Relaxed structures: HfSSe

The amount of Ga in strained HfSSe was varied, by putting it in place of one Hf atom in cells of 27 and 12 atoms. In each cell the atoms and the lattice normal to the strained plane relaxed.

Ga substituting for Hf in HfSSe (P3m1), under +1% of biaxial strain in the (0001) plane, 11.1% Ga, relaxed in PBE+D3(BJ) (VASP):
{"group": "R3m", "cell": {"a": 11.077, "c": 17.521}, "sites": [["Ga", "3a", 0, 0, 0.4529], ["Hf", "3a", 0, 0, 0.1059], ["Hf", "3a", 0, 0, 0.7738], ["Hf", "18c", 0.0025, 0.3348, 0.1047], ["S", "9b", 0.2161, 0.108, 0.3639], ["S", "9b", 0.2214, 0.1107, 0.6937], ["S", "9b", 0.2219, 0.1109, 0.0269], ["Se", "9b", 0.1083, 0.5541, 0.1988], ["Se", "9b", 0.1098, 0.5549, 0.5314], ["Se", "9b", 0.1108, 0.2216, 0.1983]]}

Ga substituting for Hf in HfSSe (P3m1), under +1% of biaxial strain in the (0001) plane, 25% Ga, relaxed in PBE+D3(BJ) (VASP):
12
Lattice="-1.8566 -3.1918 -5.803 1.8358 3.2038 -5.803 7.3849 0 0.013" pbc="T T T"
S 3.681 0.007 -7.318
S 7.379 0.088 -7.204
Hf 1.82 -1.069 -5.957
Hf 5.544 -1.069 -5.962
Hf 3.682 2.156 -5.957
Ga 7.383 2.133 -5.633
Se -0.019 -2.121 -4.298
Se 3.683 -2.067 -4.269
Se 1.885 1.044 -4.264
Se 5.477 1.042 -4.269
S 3.76 -0.039 -1.406
S 7.316 -0.045 -1.401
